Tetragonal TaPt3 from first principles

TaPt3 was modelled from VPt3 (I4/mmm) by replacing V by Ta.

How was it computed?
Structure relaxed by r2SCAN in our DFT code. Relaxed separately: the hybrid HSE06 (our DFT code), PBEsol (our DFT code) and the machine-learned potential MACE-MPA-0.

Computing times, on virtual CPUs of a shared AMD EPYC server
Method | k-points | One run
r2SCAN (our DFT code) | 12×12×12 | 48 s on 1 CPU
r2SCAN (VASP) | 12×12×12 | not given
PBEsol (our DFT code) | 12×12×12 | 27 s on 1 CPU
r2SCAN+SOC (VASP) | 12×12×12 | not given
r2SCAN+rVV10 (our DFT code) | 12×12×12 | 26 s on 1 CPU
SCAN+rVV10 (VASP) | 12×12×12 | not given
HSE06 (our DFT code) | 10×10×10 | 31 s on 8 CPUs
MACE-MPA-0 | n/a | under 1 s on 1 CPU
One run is the wall time to compute the 4-atom cell from scratch, at fixed geometry with those k-points, plus any analysis of its bands, orbitals and charges, which differs between methods.

HSE06 tends to make a metal's bands too wide and its moments too large, so a GGA is often nearer to measurement. The density of states is a broadened average over interpolated bands, and can be 20% or more from the value at the Fermi level itself.

Where are the atoms?
The crystal is tetragonal (I4/mmm). Its primitive cell in POSCAR format:
TaPt3
1.0
-1.9687 1.9687 4.0218
1.9687 -1.9687 4.0218
1.9687 1.9687 -4.0218
Ta Pt
1 3
Direct
0 0 0
0.5 0.5 0
0.75 0.25 0.5
0.25 0.75 0.5

What does the calculation predict?
Property | Method and value
Formation energy (eV/atom) | r2SCAN gives −0.756, HSE06 gives −0.882, PBEsol gives −0.729, MACE-MPA-0 gives −0.708
Volume per atom (Å³) | r2SCAN gives 15.59, HSE06 gives 15.47, PBEsol gives 15.37, MACE-MPA-0 gives 15.89
Bulk modulus (GPa) | HSE06 gives 293, PBEsol gives 295, MACE-MPA-0 gives 297
Density of states at E_F (states/eV per atom) | r2SCAN gives 0.36, HSE06 gives 0.27, PBEsol gives 0.39
Shear modulus (GPa) | HSE06 gives 125, PBEsol gives 126, MACE-MPA-0 gives 113
Debye temperature from elasticity (K) | HSE06 gives 330, PBEsol gives 330, MACE-MPA-0 gives 316

It has no band gap in r2SCAN, and the states at the Fermi level are mainly Pt d and Ta d. It has none in HSE06 either.

What is known of its stability?
At 0 K, r2SCAN finds no imaginary vibration at the zone centre.